Relaxed structures: Hf3C2Sn

One point defect at a time was put into Hf3C2Sn: C vacancy; Sn vacancy; B interstitial. The perfect cell has 36 atoms. Its lattice was held, and the atoms relaxed.

A neutral C vacancy in Hf3C2Sn (P63/mmc), 36-atom cell, relaxed in r2SCAN:
{"group": "P31m", "cell": {"a": 5.758, "c": 19.701}, "sites": [["C", "1a", 0, 0, 0.9302], ["C", "2b", "1/3", "2/3", 0.5696], ["C", "2b", "1/3", "2/3", 0.9305], ["C", "3c", 0, 0.3335, 0.0698], ["C", "3c", 0, 0.3339, 0.4307], ["Hf", "1a", 0, 0, 0.128], ["Hf", "1a", 0, 0, 0.3727], ["Hf", "2b", "1/3", "2/3", 0.1284], ["Hf", "2b", "1/3", "2/3", 0.37], ["Hf", "3c", 0, 0.334, 0.8718], ["Hf", "3c", 0, 0.342, 0.6302], ["Hf", "3c", 0, 0.6528, 0.4983], ["Hf", "3c", 0, 0.6667, 0.0001], ["Sn", "3c", 0, 0.6695, 0.2496], ["Sn", "3c", 0, 0.6701, 0.7503]]}

A neutral C vacancy in Hf3C2Sn (P63/mmc), 36-atom cell, relaxed in PBEsol:
{"group": "P31m", "cell": {"a": 5.719, "c": 19.578}, "sites": [["C", "1a", 0, 0, 0.9305], ["C", "2b", "1/3", "2/3", 0.5695], ["C", "2b", "1/3", "2/3", 0.9307], ["C", "3c", 0, 0.3335, 0.0695], ["C", "3c", 0, 0.3336, 0.431], ["Hf", "1a", 0, 0, 0.128], ["Hf", "1a", 0, 0, 0.3726], ["Hf", "2b", "1/3", "2/3", 0.1282], ["Hf", "2b", "1/3", "2/3", 0.3702], ["Hf", "3c", 0, 0.3338, 0.8719], ["Hf", "3c", 0, 0.3409, 0.63], ["Hf", "3c", 0, 0.6536, 0.4983], ["Hf", "3c", 0, 0.6667, 0.0001], ["Sn", "3c", 0, 0.669, 0.2496], ["Sn", "3c", 0, 0.6693, 0.7503]]}

A neutral Sn vacancy in Hf3C2Sn (P63/mmc), 36-atom cell, relaxed in r2SCAN:
{"group": "P-62m", "cell": {"a": 5.758, "c": 19.701}, "sites": [["C", "6i", 0, 0.3329, 0.3186], ["C", "6i", 0, 0.6644, 0.1777], ["Hf", "2e", 0, 0, 0.2485], ["Hf", "4h", "1/3", "2/3", 0.2489], ["Hf", "6i", 0, 0.3376, 0.1206], ["Hf", "6i", 0, 0.6664, 0.377], ["Sn", "1b", 0, 0, 0.5], ["Sn", "2c", "1/3", "2/3", 0], ["Sn", "2d", "1/3", "2/3", 0.5]]}

A neutral Sn vacancy in Hf3C2Sn (P63/mmc), 36-atom cell, relaxed in PBEsol:
{"group": "P-62m", "cell": {"a": 5.719, "c": 19.578}, "sites": [["C", "6i", 0, 0.3331, 0.3182], ["C", "6i", 0, 0.6648, 0.1779], ["Hf", "2e", 0, 0, 0.2484], ["Hf", "4h", "1/3", "2/3", 0.2487], ["Hf", "6i", 0, 0.3373, 0.1205], ["Hf", "6i", 0, 0.6665, 0.3768], ["Sn", "1b", 0, 0, 0.5], ["Sn", "2c", "1/3", "2/3", 0], ["Sn", "2d", "1/3", "2/3", 0.5]]}

A neutral B interstitial in Hf3C2Sn (P63/mmc), 36-atom cell, relaxed in r2SCAN:
{"group": "P31m", "cell": {"a": 5.758, "c": 19.701}, "sites": [["B", "1a", 0, 0, 0.286], ["C", "1a", 0, 0, 0.0705], ["C", "1a", 0, 0, 0.4359], ["C", "2b", "1/3", "2/3", 0.0699], ["C", "2b", "1/3", "2/3", 0.4309], ["C", "3c", 0, 0.6666, 0.9307], ["C", "3c", 0, 0.6669, 0.5712], ["Hf", "1a", 0, 0, 0.6298], ["Hf", "1a", 0, 0, 0.8724], ["Hf", "2b", "1/3", "2/3", 0.6294], ["Hf", "2b", "1/3", "2/3", 0.8723], ["Hf", "3c", 0, 0.3334, 0.0004], ["Hf", "3c", 0, 0.3346, 0.5008], ["Hf", "3c", 0, 0.6666, 0.1285], ["Hf", "3c", 0, 0.675, 0.3717], ["Sn", "3c", 0, 0.3336, 0.7508], ["Sn", "3c", 0, 0.3686, 0.2497]]}

A neutral B interstitial in Hf3C2Sn (P63/mmc), 36-atom cell, relaxed in PBEsol:
{"group": "P31m", "cell": {"a": 5.719, "c": 19.578}, "sites": [["B", "1a", 0, 0, 0.2875], ["C", "1a", 0, 0, 0.07], ["C", "1a", 0, 0, 0.4358], ["C", "2b", "1/3", "2/3", 0.0697], ["C", "2b", "1/3", "2/3", 0.4312], ["C", "3c", 0, 0.6666, 0.9309], ["C", "3c", 0, 0.6669, 0.5709], ["Hf", "1a", 0, 0, 0.6297], ["Hf", "1a", 0, 0, 0.8723], ["Hf", "2b", "1/3", "2/3", 0.6294], ["Hf", "2b", "1/3", "2/3", 0.8723], ["Hf", "3c", 0, 0.3335, 0.0003], ["Hf", "3c", 0, 0.3346, 0.5009], ["Hf", "3c", 0, 0.6671, 0.1284], ["Hf", "3c", 0, 0.6742, 0.3719], ["Sn", "3c", 0, 0.3336, 0.7508], ["Sn", "3c", 0, 0.3685, 0.2494]]}
